Crystal record: Ti2BC (P21/m)

The starting structure is that of TiB (Pnma), with 1/2 of the B replaced by C in one ordered arrangement.

How was it computed?
Structure relaxed by PBEsol in a DFT program. Relaxed separately: the machine-learned potential PET-OMat-S and r2SCAN.

Computing times, on virtual CPUs of a shared Intel Xeon (Granite Rapids) server
Method | k-points | One run
PBEsol | 8×12×6 | 70 s on 1 CPU
r2SCAN | 8×12×6 | 1.8 min on 2 CPUs
PET-OMat-S | n/a | under 1 s on 1 CPU
One run is the wall time to compute the 8-atom cell from scratch, at fixed geometry with those k-points, plus any analysis of its bands, orbitals and charges, which differs between methods.

The density of states is a broadened average over interpolated bands, and can be 20% or more from the value at the Fermi level itself. The formation energy's elemental references include diamond-cubic C.

Where are the atoms?
The crystal is monoclinic, P21/m (No. 11), with a = 4.469 Å, b = 3.050 Å, c = 6.172 Å, β = 101.8°. Its sites are B 2e (0.603, 3/4, 0.037); C 2e (0.220, 1/4, 0.395); Ti 2e (0.715, 1/4, 0.365), 2e (0.162, 3/4, 0.166).

What is known of its stability?
At 0 K, PBEsol finds no imaginary vibration at the zone centre.

What does the calculation predict?
Property | PBEsol | PET-OMat-S | r2SCAN
Formation energy (eV/atom) | −0.824 | −0.768 | −0.879
Volume per atom (Å³) | 10.29 | 10.62 | 10.53
Bulk modulus (GPa) | n/a | 203 | n/a
Density of states at E_F (states/eV per atom) | 0.41 | n/a | 0.40
Highest phonon at Γ (cm⁻¹) | 768 | 745 | n/a

It has no band gap in PBEsol, and the states at the Fermi level are mainly Ti d.